Relaxed structures: VW

In VW, one V atom in 16 was replaced by Ti, Zr or Mo. All runs used one cell of 32 atoms, in which the atoms and the lattice relaxed.

VW (Pm-3m), relaxed in r2SCAN+SOC:
{"group": "Pm-3m", "cell": {"a": 3.065}, "sites": [["V", "1a", 0, 0, 0], ["W", "1b", 0.5, 0.5, 0.5]]}

VW (Pm-3m), relaxed in HSE06:
{"group": "Pm-3m", "cell": {"a": 3.057}, "sites": [["V", "1a", 0, 0, 0], ["W", "1b", 0.5, 0.5, 0.5]]}

Ti substituting for V in VW (Pm-3m), 1 in 16, relaxed in r2SCAN:
{"group": "Fm-3m", "cell": {"a": 12.29}, "sites": [["Ti", "4a", 0, 0, 0], ["V", "4b", 0, 0, 0.5], ["V", "8c", 0.25, 0.25, 0.25], ["V", "24d", 0, 0.25, 0.25], ["V", "24e", 0, 0, 0.2493], ["W", "32f", 0.1245, 0.1245, 0.3755], ["W", "32f", 0.1267, 0.1267, 0.1267]]}

Ti substituting for V in VW (Pm-3m), 1 in 16, relaxed in PBEsol:
{"group": "Fm-3m", "cell": {"a": 12.216}, "sites": [["Ti", "4a", 0, 0, 0], ["V", "4b", 0, 0, 0.5], ["V", "8c", 0.25, 0.25, 0.25], ["V", "24d", 0, 0.25, 0.25], ["V", "24e", 0, 0, 0.2496], ["W", "32f", 0.1246, 0.1246, 0.3754], ["W", "32f", 0.1265, 0.1265, 0.1265]]}

Ti substituting for V in VW (Pm-3m), 1 in 16, relaxed in r2SCAN+SOC:
{"group": "Fm-3m", "cell": {"a": 12.285}, "sites": [["Ti", "4a", 0, 0, 0], ["V", "4b", 0, 0, 0.5], ["V", "8c", 0.25, 0.25, 0.25], ["V", "24d", 0, 0.25, 0.25], ["V", "24e", 0, 0, 0.2494], ["W", "32f", 0.1245, 0.1245, 0.3755], ["W", "32f", 0.1266, 0.1266, 0.1266]]}

Ti substituting for V in VW (Pm-3m), 1 in 16, relaxed in HSE06:
{"group": "Fm-3m", "cell": {"a": 12.252}, "sites": [["Ti", "4a", 0, 0, 0], ["V", "4b", 0, 0, 0.5], ["V", "8c", 0.25, 0.25, 0.25], ["V", "24d", 0, 0.25, 0.25], ["V", "24e", 0, 0, 0.2486], ["W", "32f", 0.1244, 0.1244, 0.3756], ["W", "32f", 0.1269, 0.1269, 0.1269]]}

Zr substituting for V in VW (Pm-3m), 1 in 16, relaxed in r2SCAN:
{"group": "Fm-3m", "cell": {"a": 12.335}, "sites": [["V", "4b", 0, 0, 0.5], ["V", "8c", 0.25, 0.25, 0.25], ["V", "24d", 0, 0.25, 0.25], ["V", "24e", 0, 0, 0.2515], ["W", "32f", 0.1241, 0.1241, 0.3759], ["W", "32f", 0.1284, 0.1284, 0.1284], ["Zr", "4a", 0, 0, 0]]}

Zr substituting for V in VW (Pm-3m), 1 in 16, relaxed in PBEsol:
{"group": "Fm-3m", "cell": {"a": 12.259}, "sites": [["V", "4b", 0, 0, 0.5], ["V", "8c", 0.25, 0.25, 0.25], ["V", "24d", 0, 0.25, 0.25], ["V", "24e", 0, 0, 0.2518], ["W", "32f", 0.1243, 0.1243, 0.3757], ["W", "32f", 0.1281, 0.1281, 0.1281], ["Zr", "4a", 0, 0, 0]]}

Zr substituting for V in VW (Pm-3m), 1 in 16, relaxed in r2SCAN+SOC:
{"group": "Fm-3m", "cell": {"a": 12.332}, "sites": [["V", "4b", 0, 0, 0.5], ["V", "8c", 0.25, 0.25, 0.25], ["V", "24d", 0, 0.25, 0.25], ["V", "24e", 0, 0, 0.2515], ["W", "32f", 0.1242, 0.1242, 0.3758], ["W", "32f", 0.1284, 0.1284, 0.1284], ["Zr", "4a", 0, 0, 0]]}

Zr substituting for V in VW (Pm-3m), 1 in 16, relaxed in HSE06:
{"group": "Fm-3m", "cell": {"a": 12.297}, "sites": [["V", "4b", 0, 0, 0.5], ["V", "8c", 0.25, 0.25, 0.25], ["V", "24d", 0, 0.25, 0.25], ["V", "24e", 0, 0, 0.2509], ["W", "32f", 0.124, 0.124, 0.376], ["W", "32f", 0.1287, 0.1287, 0.1287], ["Zr", "4a", 0, 0, 0]]}

Mo substituting for V in VW (Pm-3m), 1 in 16, relaxed in r2SCAN:
{"group": "Fm-3m", "cell": {"a": 12.289}, "sites": [["Mo", "4a", 0, 0, 0], ["V", "4b", 0, 0, 0.5], ["V", "8c", 0.25, 0.25, 0.25], ["V", "24d", 0, 0.25, 0.25], ["V", "24e", 0, 0, 0.2514], ["W", "32f", 0.125, 0.125, 0.375], ["W", "32f", 0.1257, 0.1257, 0.1257]]}

Mo substituting for V in VW (Pm-3m), 1 in 16, relaxed in PBEsol:
{"group": "Fm-3m", "cell": {"a": 12.219}, "sites": [["Mo", "4a", 0, 0, 0], ["V", "4b", 0, 0, 0.5], ["V", "8c", 0.25, 0.25, 0.25], ["V", "24d", 0, 0.25, 0.25], ["V", "24e", 0, 0, 0.2513], ["W", "32f", 0.125, 0.125, 0.375], ["W", "32f", 0.1258, 0.1258, 0.1258]]}

Mo substituting for V in VW (Pm-3m), 1 in 16, relaxed in r2SCAN+SOC:
{"group": "Fm-3m", "cell": {"a": 12.285}, "sites": [["Mo", "4a", 0, 0, 0], ["V", "4b", 0, 0, 0.5], ["V", "8c", 0.25, 0.25, 0.25], ["V", "24d", 0, 0.25, 0.25], ["V", "24e", 0, 0, 0.2514], ["W", "32f", 0.125, 0.125, 0.375], ["W", "32f", 0.1257, 0.1257, 0.1257]]}

Mo substituting for V in VW (Pm-3m), 1 in 16, relaxed in HSE06:
{"group": "Fm-3m", "cell": {"a": 12.249}, "sites": [["Mo", "4a", 0, 0, 0], ["V", "4b", 0, 0, 0.5], ["V", "8c", 0.25, 0.25, 0.25], ["V", "24d", 0, 0.25, 0.25], ["V", "24e", 0, 0, 0.2514], ["W", "32f", 0.125, 0.125, 0.375], ["W", "32f", 0.1257, 0.1257, 0.1257]]}
